Computed properties of ZrOs2Sn (Fm-3m)

This crystal was built from ZrRu2Sn (Fm-3m) by replacing Ru by Os.

How was it computed?
We optimised the atoms and lattice with plane-wave r2SCAN in VASP, keeping the symmetry. We then ran the hybrid HSE06 (VASP) and r2SCAN+SOC (VASP) on the result. For comparison we relaxed it with PBEsol (GPAW).

Computing times, on virtual CPUs of a shared Intel Xeon server
Method | k-points | One run
r2SCAN (VASP) | 11×11×11 | not given
r2SCAN (GPAW) | 11×11×11 | 3.2 min on 2 CPUs
PBEsol (GPAW) | 11×11×11 | 66 s on 2 CPUs
SCAN (GPAW) | 11×11×11 | 2.7 min on 4 CPUs
MS-B86bl (VASP) | 11×11×11 | not given
r2SCAN+SOC (VASP) | 11×11×11 | not given
HSE06 (VASP) | 10×10×10 | not given
RPA@r2SCAN (VASP) | n/a | not given
One run is the wall time to compute the 4-atom cell from scratch, at fixed geometry with those k-points, plus any analysis of its bands, orbitals and charges, which differs between methods. HSE06 (VASP) takes its exact exchange from every second k-point along each axis. The RPA's time for a cell covers about twenty starts of its program, on the primitive cell and several k-meshes, which count as one run.

What does the calculation predict?
Property | Method and value
Band gap (eV) | r2SCAN gives 0.56, HSE06 gives 1.12, PBEsol gives 0.30, r2SCAN+SOC gives 0.42
Formation energy (eV/atom) | r2SCAN gives −0.313, PBEsol gives −0.225
Volume per atom (Å³) | r2SCAN gives 16.98, PBEsol gives 16.62
Bulk modulus (GPa) | r2SCAN gives 235, PBEsol gives 237
Harmonic-mean electron mass (m_e) | r2SCAN+SOC gives 0.866
Harmonic-mean hole mass (m_e) | r2SCAN gives 0.16, PBEsol gives 0.13, r2SCAN+SOC gives 0.14
Shear modulus (GPa) | r2SCAN gives 121, PBEsol gives 117
Debye temperature from elasticity (K) | r2SCAN gives 374, PBEsol gives 366
Highest TO phonon at Γ (cm⁻¹) | PBEsol gives 202

In r2SCAN the gap is indirect; the conduction edge is mainly Os d. All-electron WC in the program FLEUR disagrees on the harmonic-mean electron mass, giving 0.561 m_e.

What is known of its stability?
At 0 K, PBEsol finds no imaginary vibration at the zone centre. The RPA's numerical error is about 5 meV per atom in a crystal with a clear gap and 15 in one without, or at times three times that, so it doesn't resolve smaller differences. In RPA@r2SCAN (VASP), at the r2SCAN geometry, this crystal's formation energy from the elements is −0.295 eV/atom.

Where are the atoms?
{"space_group": "Fm-3m (No. 225)", "abc_angstrom": [6.477, 6.477, 6.477], "angles": [90, 90, 90], "sites": [["Zr", "4a", 0, 0, 0], ["Os", "8c", 0.25, 0.25, 0.25], ["Sn", "4b", 0, 0, 0.5]]}